K2ZnCdF6 (P4/mmm)

K2ZnCdF6 was modelled from KZnF3 (Pm-3m) by making a 1 + 1 superlattice of Zn and Cd (001) planes.

Method
Quantum ESPRESSO relaxed the cell in PBEsol, with GBRV 1.5 ultrasoft PBEsol pseudopotentials, cutoffs of 45 Ry for the orbitals and 360 Ry for the density, and Gaussian smearing of 0.02 eV. That geometry also served for the hybrid HSE06@PBE (GPAW) and mBJ (VASP). A copy was also relaxed with the machine-learned potential SevenNet-0.

Computing times, on virtual CPUs of a shared Intel Xeon server
Method | k-points | One run
PBEsol (Quantum ESPRESSO) | 6×6×3 | 2.2 min on 2 CPUs
mBJ (VASP) | 6×6×3 | not given
HSE06@PBE (GPAW) | 4×4×2 | not given
SevenNet-0 | n/a | under 1 s on 1 CPU
One run is the wall time to compute the 10-atom cell from scratch, at fixed geometry with those k-points, plus any analysis of its bands, orbitals and charges, which differs between methods.

A machine-learned potential finds that this structure, once disturbed, distorts and gains at least 18 meV per atom.

Structure
The crystal is tetragonal (P4/mmm). Its primitive cell in fractional coordinates:
a, b, c = 4.259, 4.259, 8.391 Å; α, β, γ = 90°, 90°, 90°
F 0 0.5 0.25
F 0 0.5 0.75
F 0.5 0 0.25
F 0.5 0 0.75
F 0.5 0.5 0.9814
F 0.5 0.5 0.5186
K 0 0 0.9802
K 0 0 0.5198
Cd 0.5 0.5 0.25
Zn 0.5 0.5 0.75

Zn has 6 F at 1.94 to 2.13 Å; Cd has 6 F at 2.13 to 2.25 Å.

Properties
Property | Method and value
Band gap (eV) | PBEsol gives 2.89, HSE06@PBE gives 4.97, mBJ gives 6.48
Formation energy (eV/atom) | PBEsol gives −2.465, SevenNet-0 gives −2.471
Volume per atom (Å³) | PBEsol gives 15.22, SevenNet-0 gives 16.12
Bulk modulus (GPa) | SevenNet-0 gives 59
Harmonic-mean electron mass (m_e) | mBJ gives 0.586

In PBEsol the gap is indirect; the valence edge is mainly F p and Cd d.

Stability
At 0 K, SevenNet-0 finds it unstable, with imaginary vibration at the zone centre (down to 60i cm⁻¹).